Relaxed structures: WMoN

The amount of B in WMoN was varied, by putting it in place of one N atom in cells of 30 and 12 atoms. In each cell the atoms and the lattice relaxed.

WMoN (I41md), relaxed in r2SCAN+SOC (VASP):
{"group": "I4_1md", "cell": {"a": 4.271, "c": 7.879}, "sites": [["Mo", "4a", 0, 0, 0.2669], ["N", "4a", 0, 0, 0.9998], ["W", "4a", 0, 0, 0.7333]]}

WMoN (I41md), relaxed in PBE (CP2K):
{"group": "I4_1md", "cell": {"a": 4.274, "c": 7.941}, "sites": [["Mo", "4a", 0, 0, 0.2655], ["N", "4a", 0, 0, 0.9989], ["W", "4a", 0, 0, 0.7355]]}

B substituting for N in WMoN (I41md), 10% B, relaxed in PBEsol (VASP):
30
Lattice="2.1249 6.3683 -3.9691 6.373 -2.1223 -3.9691 -2.1249 -6.3683 -3.9691" pbc="T T T"
W 6.381 0 -10.041
N 6.368 -2.117 -9.893
Mo 4.248 -2.133 -9.821
W 4.248 -4.245 -8.044
W 4.274 0.004 -8.012
Mo 2.126 -2.135 -7.868
B 2.124 0 -7.917
N 6.412 0.009 -7.947
Mo 6.366 -2.112 -7.808
Mo 6.373 2.123 -7.824
W -0.005 -2.121 -6.062
W 4.241 -2.122 -6.072
W 4.254 2.122 -6.062
N 0.005 -4.243 -5.983
N 4.243 4.244 -5.983
N 4.248 -4.245 -5.949
N 4.254 -0.005 -5.924
Mo 6.374 0.011 -5.852
Mo 2.128 -4.244 -5.847
Mo 2.124 0 -5.828
W 2.112 -2.129 -4.096
W 2.137 2.129 -4.096
N -0.008 -2.085 -3.974
N 4.21 -2.131 -3.978
W 6.347 -2.126 -4.042
N 4.257 2.086 -3.974
Mo -0.002 -4.233 -3.899
Mo 4.256 -0.01 -3.839
W 2.124 0 -2.081
Mo -0.004 -2.124 -1.878

B substituting for N in WMoN (I41md), 25% B, relaxed in PBEsol (VASP):
12
Lattice="-2.1317 2.1276 3.9776 2.1317 -2.1276 3.9776 4.2717 4.2635 0" pbc="T T T"
Mo 2.159 2.139 0.087
N 4.267 4.261 1.985
Mo 2.134 0.002 2.111
Mo 2.138 4.261 2.092
W 2.152 2.154 3.878
B 0.002 2.13 3.999
N 4.27 2.134 3.971
Mo 4.249 4.256 4.064
W 2.134 0.002 5.871
W 2.138 4.261 5.856
N 2.14 2.135 5.963
W 4.256 4.241 7.856

B substituting for N in WMoN (I41md), 25% B, relaxed in r2SCAN+SOC (VASP):
12
Lattice="-2.1423 2.1382 3.9745 2.1423 -2.1382 3.9745 4.2965 4.2884 0" pbc="T T T"
Mo 2.17 2.145 0.108
N 4.289 4.282 1.986
Mo 2.145 0.003 2.112
Mo 2.151 4.285 2.11
W 2.16 2.168 3.863
B 0.003 2.141 3.991
N 4.294 2.147 3.961
Mo 4.274 4.288 4.082
W 2.151 4.285 5.826
W 2.145 0.003 5.856
N 2.155 2.15 5.961
W 4.285 4.265 7.837

B substituting for N in WMoN (I41md), 25% B, relaxed in PBE (CP2K):
12
Lattice="-2.1489 2.1432 3.9942 2.1489 -2.1432 3.9942 4.3068 4.2953 0" pbc="T T T"
Mo 2.176 2.148 0.108
N 4.302 4.29 1.994
Mo 2.151 0.002 2.12
Mo 2.156 4.293 2.104
W 2.169 2.17 3.899
B 0.002 2.145 4.006
N 4.305 2.15 3.965
Mo 4.284 4.294 4.102
W 2.151 0.002 5.887
W 2.156 4.293 5.865
N 2.158 2.152 5.988
W 4.291 4.273 7.893
